Relaxed structures: MoAl2

Biaxial strain was applied to MoAl2 in the (001) plane. Positive strain is tensile. The atoms and the rest of the lattice relaxed, so that the only stress is the imposed one.

MoAl2 (I41/amd), -1% biaxial strain in the (001) plane, relaxed in PBE (VASP):
{"group": "I4_1/amd", "origin": 2, "cell": {"a": 3.86, "c": 24.393}, "sites": [["Al", "8e", 0, 0.25, 0.1242], ["Al", "8e", 0, 0.25, 0.7872], ["Mo", "8e", 0, 0.25, 0.3006]]}

MoAl2 (I41/amd), +1% biaxial strain in the (001) plane, relaxed in PBE (VASP):
{"group": "I4_1/amd", "origin": 2, "cell": {"a": 3.938, "c": 23.776}, "sites": [["Al", "8e", 0, 0.25, 0.126], ["Al", "8e", 0, 0.25, 0.2873], ["Mo", "8e", 0, 0.25, 0.8]]}

MoAl2 (I41/amd), +2% biaxial strain in the (001) plane, relaxed in PBE (VASP):
{"group": "I4_1/amd", "origin": 2, "cell": {"a": 3.977, "c": 23.52}, "sites": [["Al", "8e", 0, 0.25, 0.1239], ["Al", "8e", 0, 0.25, 0.7873], ["Mo", "8e", 0, 0.25, 0.2997]]}

MoAl2 (I41/amd), +2% biaxial strain in the (001) plane, other dimensions held, relaxed in PBE (VASP):
{"group": "I4_1/amd", "origin": 2, "cell": {"a": 3.977, "c": 24.062}, "sites": [["Al", "8e", 0, 0.25, 0.124], ["Al", "8e", 0, 0.25, 0.7869], ["Mo", "8e", 0, 0.25, 0.3004]]}
